MoPd3 (I4/mmm)

MoPd3 was derived from NbPd3 (I4/mmm) by replacing Nb by Mo.

How was it computed?
Structure relaxed by PBEsol in a DFT program. Relaxed separately: the machine-learned potential PET-MAD-S 1.6.

Computing times, on virtual CPUs of a shared Intel Xeon (Granite Rapids) server
Method | k-points | One run
PBEsol | 14×14×14 | 88 s on 1 CPU
r2SCAN | 14×14×14 | 1.8 min on 1 CPU
PET-MAD-S 1.6 | n/a | under 1 s on 1 CPU
One run is the wall time to compute the 4-atom cell from scratch, at fixed geometry with those k-points, plus any analysis of its bands, orbitals and charges, which differs between methods.

The plasma energy is the unscreened one, from the bands' slopes on the Fermi surface, which was sampled on a fine grid of its own, and not on the k-mesh. It is not the plasmon's energy, which is shifted by transitions between bands. Among metals that have been measured, Drude fits to optical data mostly come within 10% of such values for simple and noble metals. They are up to about 40% lower for transition metals and their compounds, and lower still for strongly correlated ones. The mean over directions is a root mean square, and can be far from the value in any one direction: here the values in the basal plane and along c differ by a factor of up to 1.8. The resistivity is only the part that phonons cause in a perfect, ordered crystal, by the Boltzmann equation with harmonic phonons and no thermal expansion. In tests, half of 39 compounds measured 1.2 to 2 times PBEsol's, in part from their defects. A third measured more, carbides often several times as much, and a few somewhat less. The mean over directions is the inverse of the mean conductivity, and is near a polycrystal's value.

Where are the atoms?
data_MoPd3
_symmetry_space_group_name_H-M 'I4/mmm'
_symmetry_Int_Tables_number 139
_cell_length_a 3.827
_cell_length_b 3.827
_cell_length_c 7.926
_cell_angle_alpha 90
_cell_angle_beta 90
_cell_angle_gamma 90
loop_
_atom_site_label
_atom_site_fract_x
_atom_site_fract_y
_atom_site_fract_z
Mo1 0 0 0
Pd1 0 0 0.5
Pd2 0 0.5 0.25

What does the calculation predict?
Method | Formation energy (eV/atom) | Volume per atom (Å³) | Resistivity from phonons at 300 K (mean over directions), in μΩ cm | Drude plasma energy (mean over directions), in eV
PBEsol | −0.090 | 14.51 | 14.9 | 4.70
PET-MAD-S 1.6 | −0.021 | 14.83 | n/a | n/a

It has no band gap in PBEsol, and the states at the Fermi level are mainly Mo d and Pd d.

What is known of its stability?
At 0 K, PBEsol finds no imaginary vibration in a supercell of 108 atoms.